Crystal record: LaZr2N3 (I4/mmm)

This crystal was modelled from YZr2N3 (I4/mmm) by replacing Y by La.

Method
The geometry is from r2SCAN (500 eV cutoff) under symmetry constraints. Values from PBEsol follow a separate relaxation.

Computing times, on virtual CPUs of a shared AMD EPYC server
Method | k-points | One run
r2SCAN | 11×11×11 | 60 s on 1 CPU
PBEsol | 11×11×11 | 38 s on 1 CPU
r2SCAN+SOC | 11×11×11 | 1.8 min on 1 CPU
One run is the wall time to compute the 6-atom cell from scratch, at fixed geometry with those k-points, plus any analysis of its bands, orbitals and charges, which differs between methods.

A machine-learned potential finds that this structure, once disturbed, distorts and gains at least 23 meV per atom. The plasma energy is the unscreened one, from the bands' slopes on the Fermi surface, which was sampled on a fine grid of its own, and not on the k-mesh. It is not the plasmon's energy, which is shifted by transitions between bands. Among metals that have been measured, Drude fits to optical data mostly come within 10% of such values for simple and noble metals. They are up to about 40% lower for transition metals and their compounds, and lower still for strongly correlated ones. The mean over directions is a root mean square. The product ρλ of resistivity and mean free path follows from the Fermi surface alone, which was sampled on a fine grid of its own, and not on the k-mesh. It assumes one mean free path λ for all electrons, and gives neither ρ nor λ by itself. The smaller it is, the less resistivity a thin film's or wire's surfaces add. As a guide to real films it is rough: among metals that have been measured, fits to resistivity against thickness match it for some, and are larger for most, at times tenfold. The mean over directions is a harmonic one.

Structure
The crystal is tetragonal (I4/mmm). Its primitive cell in JSON:
{"lattice_angstrom": [[0.0, -3.4391, 0.0], [-3.4391, 0.0, 0.0], [1.7196, -1.7196, -7.1858]], "species": ["N", "N", "N", "La", "Zr", "Zr"], "fractional": [[0.5, 0.5, 0.0], [0.1787, 0.8213, 0.6427], [0.8213, 0.1787, 0.3573], [0.0, 0.0, 0.0], [0.3292, 0.6708, 0.3416], [0.6708, 0.3292, 0.6584]]}

Properties
Property | r2SCAN | PBEsol
Formation energy (eV/atom) | −1.606 | −1.559
Volume per atom (Å³) | 14.17 | 13.79
Drude plasma energy (mean over directions), in eV | 5.33 | 5.47
Resistivity times mean free path, ρλ (mean over directions), in 10⁻¹⁶ Ω m² | 13.4 | 12.7

It has no band gap in r2SCAN, and the states at the Fermi level are mainly Zr d.

Stability
At 0 K, PBEsol finds it unstable, with imaginary vibration at the zone centre (down to 200i cm⁻¹).